Trigonal YAgOSe from first principles

The starting structure is a calculated one from the Alexandria database (agm005202419).

HSE06: hybrid DFT (our DFT code), gave the structure
r2SCAN: meta-GGA DFT (our DFT code), relaxed for itself
SevenNet-l3i5: machine-learned potential, relaxed for itself
r2SCAN+rVV10: meta-GGA DFT (our DFT code), relaxed for itself

Computing times, on virtual CPUs of a shared AMD EPYC server
Method | k-points | One run
HSE06 (our DFT code) | 7×7×7 | 43 s on 8 CPUs
HSE06 (VASP) | 4×4×4 | not given
r2SCAN (our DFT code) | 7×7×7 | 54 s on 1 CPU
r2SCAN+rVV10 (our DFT code) | 7×7×7 | 33 s on 1 CPU
TASK (VASP) | 7×7×7 | not given
HISS (our DFT code) | 4×4×4 | 44 s on 2 CPUs
SevenNet-l3i5 | n/a | under 1 s on 1 CPU
One run is the wall time to compute the 8-atom cell from scratch, at fixed geometry with those k-points, plus any analysis of its bands, orbitals and charges, which differs between methods. Semilocal runs correct the energies, forces and stresses of HSE06 (VASP) and HISS (our DFT code) for a coarse k-mesh, and a single run's time leaves them out.

Trigonal, R-3m (No. 166, hexagonal axes), with a = 3.990 Å, c = 32.450 Å
O 6c (0, 0, 0.3077)
Se 6c (0, 0, 0.1009)
Y 6c (0, 0, 0.3754)
Ag 6c (0, 0, 0.1919)

Y has 4 O at 2.20 to 2.36 and 3 Se at 2.99 Å.

Property | Method and value
Band gap (eV) | HSE06 gives 1.58, r2SCAN gives 1.06, r2SCAN+rVV10 gives 1.04
Formation energy (eV/atom) | HSE06 gives −2.047, r2SCAN gives −2.112, SevenNet-l3i5 gives −1.878, r2SCAN+rVV10 gives −2.135
Volume per atom (Å³) | HSE06 gives 18.64, r2SCAN gives 18.65, SevenNet-l3i5 gives 19.14, r2SCAN+rVV10 gives 18.40
Bulk modulus (GPa) | SevenNet-l3i5 gives 83
Harmonic-mean electron mass (m_e) | r2SCAN gives 0.354, r2SCAN+rVV10 gives 0.348
Harmonic-mean hole mass (m_e) | r2SCAN gives 0.96, r2SCAN+rVV10 gives 0.96
Shear modulus (GPa) | SevenNet-l3i5 gives 29
Debye temperature from elasticity (K) | SevenNet-l3i5 gives 269

In HSE06 the gap is indirect; the valence edge is mainly Se p. TASK in the program VASP disagrees on the harmonic-mean electron mass, giving 0.494 m_e. Local-orbital LDA in the program SIESTA disagrees on the band gap, giving 0.61 eV.

At 0 K, PBEsol in our DFT code finds no imaginary vibration at the zone centre, though SevenNet-l3i5 finds a vibration that is very soft or unstable.